Relaxed structures: GaAl3Sb4

The amount of Zn in GaAl3Sb4 was varied, by putting it in place of one Al atom (site 1 of 3) in cells of 32 and 16 atoms. In each cell the atoms and the lattice relaxed.

Zn substituting for Al (site 1 of 3) in GaAl3Sb4 (R3m), 8.33% Zn, relaxed in PBEsol (VASP):
{"group": "R3m", "cell": {"a": 8.677, "c": 42.715}, "sites": [["Al", "3a", 0, 0, 0.0001], ["Al", "3a", 0, 0, 0.2497], ["Al", "9b", 0.0038, 0.5019, 0.5002], ["Al", "9b", 0.1667, 0.3334, 0.3333], ["Al", "9b", 0.1673, 0.3345, 0.5826], ["Ga", "3a", 0, 0, 0.7501], ["Ga", "9b", 0.1685, 0.337, 0.0832], ["Sb", "3a", 0, 0, 0.1872], ["Sb", "3a", 0, 0, 0.4388], ["Sb", "3a", 0, 0, 0.6881], ["Sb", "3a", 0, 0, 0.9379], ["Sb", "9b", 0.0001, 0.5, 0.688], ["Sb", "9b", 0.0066, 0.5033, 0.1871], ["Sb", "9b", 0.167, 0.334, 0.2709], ["Sb", "9b", 0.1672, 0.3343, 0.7709], ["Zn", "3a", 0, 0, 0.4995]]}

Zn substituting for Al (site 1 of 3) in GaAl3Sb4 (R3m), 8.33% Zn, relaxed in PBE (CP2K):
{"group": "R3m", "cell": {"a": 8.811, "c": 43.322}, "sites": [["Al", "3a", 0, 0, 0.0002], ["Al", "3a", 0, 0, 0.2492], ["Al", "9b", 0.0022, 0.5011, 0.9996], ["Al", "9b", 0.0045, 0.5023, 0.5003], ["Al", "9b", 0.1676, 0.3353, 0.5829], ["Ga", "3a", 0, 0, 0.7483], ["Ga", "9b", 0.168, 0.336, 0.0838], ["Sb", "3a", 0, 0, 0.1867], ["Sb", "3a", 0, 0, 0.4393], ["Sb", "3a", 0, 0, 0.6864], ["Sb", "3a", 0, 0, 0.9381], ["Sb", "9b", 0.0002, 0.5001, 0.6879], ["Sb", "9b", 0.0003, 0.5001, 0.9372], ["Sb", "9b", 0.0015, 0.5008, 0.4378], ["Sb", "9b", 0.0035, 0.5018, 0.1876], ["Zn", "3a", 0, 0, 0.5004]]}

Zn substituting for Al (site 1 of 3) in GaAl3Sb4 (R3m), 16.7% Zn, relaxed in PBEsol (VASP):
16
Lattice="-2.1674 3.754 0 2.1674 3.754 0 0 -2.5026 -28.4067" pbc="T T T"
Al 0 5.005 -28.387
Sb 0 5.005 -25.718
Ga 0 2.503 -24.837
Sb 0 2.503 -22.191
Al 0 0 -21.289
Sb 0 0 -18.621
Al 0 5.005 -17.692
Sb 0 5.005 -15.042
Zn 0 2.503 -14.223
Sb 0 2.503 -11.603
Ga 0 0 -10.692
Sb 0 0 -8.033
Al 0 5.005 -7.133
Sb 0 5.005 -4.456
Al 0 2.503 -3.554
Sb 0 2.503 -0.882

Zn substituting for Al (site 1 of 3) in GaAl3Sb4 (R3m), 16.7% Zn, relaxed in PBE (CP2K):
16
Lattice="-2.2 3.8105 0 2.2 3.8105 0 0 -2.5403 -28.9074" pbc="T T T"
Sb 0 5.081 -26.219
Ga 0 2.54 -25.319
Sb 0 2.54 -22.609
Al 0 0 -21.696
Sb 0 0 -18.987
Al 0 5.081 -18.046
Sb 0 5.081 -15.36
Zn 0 2.54 -14.429
Sb 0 2.54 -11.757
Ga 0 0 -10.813
Sb 0 0 -8.105
Al 0 5.081 -7.212
Sb 0 5.081 -4.505
Al 0 2.54 -3.608
Sb 0 2.54 -0.906
Al 0 0 -0.008
